Hf3NbN2 (Amm2)

This crystal was modelled from Hf3ZrN2 (Amm2; itself made from Hf2N by substitution) by replacing Zr by Nb.

VASP relaxed the cell in PBEsol, with PBE PAW potentials (N, Nb_sv, Hf_pv), a 520 eV cutoff, Gaussian smearing of 0.1 eV. A copy was also relaxed with the machine-learned potential MACE-MPA-0.

Computing times, on virtual CPUs of a shared server
Method | k-points | One run
PBEsol (VASP) | 12×7×7 | 2.6 min on 2 CPUs
TPSS (VASP) | 12×7×7 | 3.8 min on 4 CPUs
MACE-MPA-0 | n/a | under 1 s on 1 CPU
One run is the wall time to compute the 6-atom cell from scratch, at fixed geometry with those k-points, plus any analysis of its bands, orbitals and charges, which differs between methods.

A machine-learned potential finds that this structure, once disturbed, distorts and gains at least 13 meV per atom. The density of states is a broadened average over interpolated bands, and can be 20% or more from the value at the Fermi level itself.

The crystal is orthorhombic (Amm2). Its primitive cell in fractional coordinates:
a, b, c = 3.19, 5.234, 5.234 Å; α, β, γ = 91.19°, 90°, 90°
N 0 0.0026 0.0026
N 0.5 0.4982 0.4982
Nb 0.5 0.2048 0.2048
Hf 0 0.2925 0.7058
Hf 0 0.7058 0.2925
Hf 0.5 0.796 0.796

Property | Method and value
Formation energy (eV/atom) | PBEsol gives −1.315, MACE-MPA-0 gives −1.205
Volume per atom (Å³) | PBEsol gives 14.56, MACE-MPA-0 gives 15.09
Density of states at E_F (states/eV per atom) | PBEsol gives 0.38

It has no band gap in PBEsol, and the states at the Fermi level are mainly Hf d and Nb d.

At 0 K, MACE-MPA-0 finds it unstable against strain.